Computed properties of Hf2Ti3VIn2C2 (Fmmm)

Hf2Ti3VIn2C2 was built from ScTi2InC (P4/mmm) by replacing Sc by Hf, then replacing 25% of the Ti by V in an ordered pattern.

Our DFT code relaxed the cell in r2SCAN, with our DFT code's soft PAW datasets, plane waves to 500 eV, Gaussian smearing of 0.1 eV. A copy was also relaxed with the hybrid HSE06 (our DFT code).

Computing times, on virtual CPUs of a shared AMD EPYC server
Method | k-points | One run
r2SCAN (our DFT code) | 7×7×7 | 79 s on 1 CPU
r2SCAN+SOC (our DFT code) | 7×7×7 | 1.7 min on 2 CPUs
HSE06 (our DFT code) | 7×7×7 | 68 s on 8 CPUs
One run is the wall time to compute the 10-atom cell from scratch, at fixed geometry with those k-points, plus any analysis of its bands, orbitals and charges, which differs between methods.

The formation energy's elemental references include diamond-cubic C. HSE06 tends to make a metal's bands too wide and its moments too large, so a GGA is often nearer to measurement. The density of states is a broadened average over interpolated bands, and can be 20% or more from the value at the Fermi level itself.

The crystal is orthorhombic (Fmmm). Its primitive cell in JSON:
{"lattice_angstrom": [[-4.2897, 4.1162, 0.0], [-4.2897, -4.1162, 0.0], [4.2897, 0.0, 4.4993]], "species": ["C", "C", "Hf", "Hf", "V", "Ti", "Ti", "Ti", "In", "In"], "fractional": [[0.2558, 0.2442, 0.5], [0.7442, 0.7558, 0.5], [0.0, 0.0, 0.0], [0.5, 0.5, 0.0], [0.5, 0.0, 0.5], [0.0, 0.5, 0.5], [0.0, 0.0, 0.5], [0.5, 0.5, 0.5], [0.0, 0.5, 0.0], [0.5, 0.0, 0.0]]}

Formation energy (eV/atom): r2SCAN gives −0.557, HSE06 gives −0.533
Volume per atom (Å³): r2SCAN gives 15.89, HSE06 gives 15.79
Density of states within 0.4 eV of E_F (states/eV per atom): r2SCAN gives 0.73, HSE06 gives 0.49

It has no band gap in r2SCAN, and the states at the Fermi level are mainly Ti d and V d. It has none in HSE06 either. VdW-DF2 in the program VASP disagrees on the formation energy, giving −0.361 eV/atom.

At 0 K, r2SCAN finds no imaginary vibration at the zone centre, though the machine-learned potential SevenNet-0 finds a vibration that is very soft or unstable.